Relaxed structures: MgGa2Se3Te

A uniaxial stress strained MgGa2Se3Te along [010]. Positive strain is tensile. Indices refer to the conventional cell of the ordered crystal (P1). On the tetragonal axes of the simpler crystal in which Se and Te aren't told apart, [010] is of the type <100>. The atoms and the rest of the lattice relaxed, so that the only stress is the imposed one.

MgGa2Se3Te (P1), relaxed in r2SCAN (our DFT code):
7
Lattice="-0.1207 -0.0078 5.835 5.9463 0.0007 0.0012 -2.791 5.5258 -2.8678" pbc="T T T"
Se 1.577 4.027 -1.478
Ga 3.038 2.666 -0.102
Ga 0.225 5.475 -0.069
Mg -0.001 0.019 0.003
Se 1.637 1.423 1.449
Te -1.216 3.913 1.444
Se 4.351 1.403 4.224

MgGa2Se3Te (P1), relaxed in LDA (GPAW):
7
Lattice="-0.1146 -0.0169 5.6917 5.8043 -0.0088 0.0044 -2.7348 5.4604 -2.8079" pbc="T T T"
Se 1.482 3.922 -1.513
Ga 2.963 2.633 -0.103
Ga 0.21 5.395 -0.079
Mg -0.005 0.019 0.008
Se 1.547 1.442 1.464
Te -1.151 3.828 1.454
Se 4.308 1.408 4.08

MgGa2Se3Te (P1), relaxed in SCAN+rVV10 (VASP):
7
Lattice="-0.1165 -0.0089 5.7735 5.8972 -0.0086 0.0044 -2.7782 5.5162 -2.8405" pbc="T T T"
Se 1.539 3.99 -1.496
Ga 3.013 2.664 -0.097
Ga 0.224 5.448 -0.074
Mg -0.012 0.029 0.006
Se 1.605 1.422 1.453
Te -1.202 3.9 1.457
Se 4.339 1.406 4.166

MgGa2Se3Te (P1), relaxed in vdW-DF2 (SIESTA):
7
Lattice="-0.1279 0.0006 5.9883 6.0789 -0.0048 -0.0034 -2.8563 5.8146 -2.9327" pbc="T T T"
Se 1.593 4.238 -1.573
Ga 3.109 2.811 -0.104
Ga 0.212 5.763 -0.056
Se 1.599 1.508 1.501
Te -1.223 4.102 1.559
Se 4.509 1.491 4.318
Mg -0.123 0.007 5.979

MgGa2Se3Te (P1), -0.75% uniaxial strain along [010], relaxed in r2SCAN (our DFT code):
7
Lattice="-0.1205 -0.0072 5.8423 5.9013 -0.0015 0.0004 -2.7716 5.5468 -2.8705" pbc="T T T"
Se 1.558 4.04 -1.478
Ga 3.015 2.673 -0.103
Ga 0.221 5.5 -0.067
Mg -0.003 0.012 0.002
Te -1.205 3.929 1.448
Se 1.618 1.426 1.451
Se 4.326 1.411 4.227

MgGa2Se3Te (P1), -0.75% uniaxial strain along [010], relaxed in PBEsol (our DFT code):
7
Lattice="-0.1196 -0.0121 5.7748 5.8463 -0.0024 0.0002 -2.7465 5.5071 -2.842" pbc="T T T"
Se 1.506 3.974 -1.506
Ga 2.985 2.655 -0.105
Ga 0.219 5.455 -0.074
Mg -0.004 0.013 0.006
Se 1.574 1.45 1.471
Te -1.161 3.868 1.461
Se 4.319 1.426 4.145

MgGa2Se3Te (P1), -0.75% uniaxial strain along [010], relaxed in SCAN+rVV10 (VASP):
7
Lattice="-0.1126 -0.0119 5.7848 5.8574 -0.0052 0.0075 -2.7579 5.5365 -2.8503" pbc="T T T"
Se 1.531 4.019 -1.496
Ga 2.978 2.679 -0.092
Ga 0.217 5.486 -0.071
Se 1.585 1.426 1.455
Te -1.175 3.899 1.45
Se 4.317 1.412 4.181
Mg -0.11 0 5.777

MgGa2Se3Te (P1), -0.75% uniaxial strain along [010], relaxed in vdW-DF2 (SIESTA):
7
Lattice="-0.1272 0.0019 5.9979 6.0346 -0.0074 -0.0036 -2.8378 5.8329 -2.9362" pbc="T T T"
Se 1.574 4.249 -1.573
Ga 3.086 2.816 -0.105
Ga 0.208 5.784 -0.054
Se 1.581 1.51 1.503
Te -1.213 4.118 1.563
Se 4.484 1.497 4.323
Mg -0.124 0.004 5.988

MgGa2Se3Te (P1), +0.75% uniaxial strain along [010], relaxed in r2SCAN (our DFT code):
7
Lattice="-0.121 -0.0083 5.8281 5.9904 0.0032 0.0018 -2.8098 5.5052 -2.8653" pbc="T T T"
Se 1.596 4.015 -1.478
Ga 3.061 2.659 -0.101
Ga 0.228 5.451 -0.07
Mg 0.001 0.025 0.004
Se 1.656 1.419 1.448
Te -1.227 3.897 1.441
Se 4.376 1.396 4.22

MgGa2Se3Te (P1), +0.75% uniaxial strain along [010], relaxed in PBEsol (our DFT code):
7
Lattice="-0.1211 -0.0128 5.7632 5.9347 0.0027 0.0005 -2.7835 5.4629 -2.8371" pbc="T T T"
Se 1.544 3.947 -1.506
Ga 3.031 2.64 -0.103
Ga 0.226 5.403 -0.077
Mg 0.001 0.025 0.008
Se 1.612 1.442 1.467
Te -1.183 3.833 1.456
Se 4.366 1.412 4.14

MgGa2Se3Te (P1), +0.75% uniaxial strain along [010], relaxed in SCAN+rVV10 (VASP):
7
Lattice="-0.1171 -0.0105 5.7665 5.9459 -0.007 0.0049 -2.7997 5.4931 -2.8388" pbc="T T T"
Se 1.559 3.977 -1.498
Ga 3.034 2.655 -0.099
Ga 0.227 5.42 -0.076
Mg -0.007 0.036 0.008
Se 1.626 1.418 1.453
Te -1.216 3.88 1.452
Se 4.366 1.396 4.164

MgGa2Se3Te (P1), +0.75% uniaxial strain along [010], relaxed in vdW-DF2 (SIESTA):
7
Lattice="-0.1307 0.0002 5.9773 6.1258 -0.0031 -0.0053 -2.8757 5.7972 -2.9268" pbc="T T T"
Se 1.613 4.228 -1.573
Ga 3.132 2.805 -0.103
Ga 0.214 5.743 -0.057
Se 1.617 1.505 1.497
Te -1.234 4.089 1.557
Se 4.534 1.486 4.31
Mg -0.124 0.009 5.967

MgGa2Se3Te (P1), +1.5% uniaxial strain along [010], relaxed in r2SCAN (our DFT code):
7
Lattice="-0.1213 -0.0087 5.8223 6.035 0.0056 0.0025 -2.8288 5.4842 -2.8631" pbc="T T T"
Se 1.615 4.002 -1.478
Ga 3.085 2.652 -0.1
Ga 0.231 5.426 -0.072
Mg 0.003 0.032 0.005
Se 1.675 1.415 1.446
Te -1.238 3.88 1.438
Se 4.4 1.389 4.218

MgGa2Se3Te (P1), +1.5% uniaxial strain along [010], relaxed in PBEsol (our DFT code):
7
Lattice="-0.1219 -0.0131 5.7587 5.9788 0.0053 0.0006 -2.8018 5.4404 -2.8352" pbc="T T T"
Se 1.564 3.934 -1.506
Ga 3.055 2.632 -0.102
Ga 0.229 5.377 -0.078
Mg 0.003 0.031 0.009
Se 1.631 1.438 1.466
Te -1.194 3.816 1.453
Se 4.39 1.405 4.139

MgGa2Se3Te (P1), +1.5% uniaxial strain along [010], relaxed in LDA (GPAW):
7
Lattice="-0.1174 -0.0173 5.6812 5.8914 -0.0039 0.0034 -2.7705 5.4165 -2.8026" pbc="T T T"
Se 1.521 3.897 -1.514
Ga 3.009 2.618 -0.101
Ga 0.216 5.344 -0.081
Mg 0 0.03 0.01
Te -1.173 3.794 1.45
Se 1.584 1.434 1.46
Se 4.354 1.394 4.075

MgGa2Se3Te (P1), +1.5% uniaxial strain along [010], relaxed in SCAN+rVV10 (VASP):
7
Lattice="-0.119 -0.0118 5.763 5.9901 -0.0032 0.0039 -2.8164 5.4722 -2.8378" pbc="T T T"
Se 1.582 3.969 -1.495
Ga 3.059 2.646 -0.098
Ga 0.225 5.401 -0.079
Mg -0.003 0.037 0.008
Se 1.643 1.416 1.448
Te -1.223 3.862 1.448
Se 4.39 1.387 4.163

MgGa2Se3Te (P1), +1.5% uniaxial strain along [010], relaxed in vdW-DF2 (SIESTA):
7
Lattice="-0.1329 -0.0007 5.9652 6.1714 -0.0002 -0.0066 -2.8939 5.7794 -2.9212" pbc="T T T"
Se 1.633 4.217 -1.574
Ga 3.156 2.8 -0.103
Ga 0.218 5.721 -0.06
Se 1.636 1.502 1.494
Te -1.246 4.076 1.554
Se 4.559 1.481 4.301
Mg -0.125 0.013 5.956

MgGa2Se3Te (P1), +1.5% uniaxial strain along [010], other dimensions held, relaxed in r2SCAN (our DFT code):
7
Lattice="-0.1225 -0.0076 5.8347 6.035 0.0009 0.0013 -2.8325 5.526 -2.8676" pbc="T T T"
Se 1.616 4.037 -1.472
Ga 3.083 2.668 -0.1
Ga 0.226 5.468 -0.07
Mg 0.002 0.029 0.002
Se 1.677 1.417 1.443
Te -1.244 3.915 1.438
Se 4.394 1.394 4.23

MgGa2Se3Te (P1), +1.5% uniaxial strain along [010], other dimensions held, relaxed in PBEsol (our DFT code):
7
Lattice="-0.1222 -0.0125 5.7686 5.9788 0.0001 0.0003 -2.8065 5.485 -2.8394" pbc="T T T"
Se 1.566 3.971 -1.499
Ga 3.053 2.65 -0.102
Ga 0.224 5.421 -0.077
Mg 0.002 0.029 0.005
Se 1.633 1.44 1.463
Te -1.199 3.852 1.453
Se 4.384 1.41 4.15

MgGa2Se3Te (P1), +1.5% uniaxial strain along [010], other dimensions held, relaxed in SCAN+rVV10 (VASP):
7
Lattice="-0.117 -0.0092 5.7751 5.9902 -0.0077 0.0059 -2.8216 5.516 -2.8423" pbc="T T T"
Se 1.584 4.005 -1.489
Ga 3.052 2.664 -0.092
Ga 0.225 5.448 -0.078
Mg 0 0.033 0.001
Te -1.226 3.897 1.445
Se 1.642 1.418 1.45
Se 4.384 1.395 4.181

MgGa2Se3Te (P1), +1.5% uniaxial strain along [010], other dimensions held, relaxed in vdW-DF2 (SIESTA):
7
Lattice="-0.1295 0.0004 5.9894 6.1714 -0.0052 -0.0031 -2.9001 5.8144 -2.9336" pbc="T T T"
Se 1.632 4.244 -1.569
Ga 3.155 2.813 -0.101
Ga 0.214 5.756 -0.058
Se 1.637 1.504 1.496
Te -1.25 4.103 1.555
Se 4.558 1.485 4.324
Mg -0.122 0.013 5.978
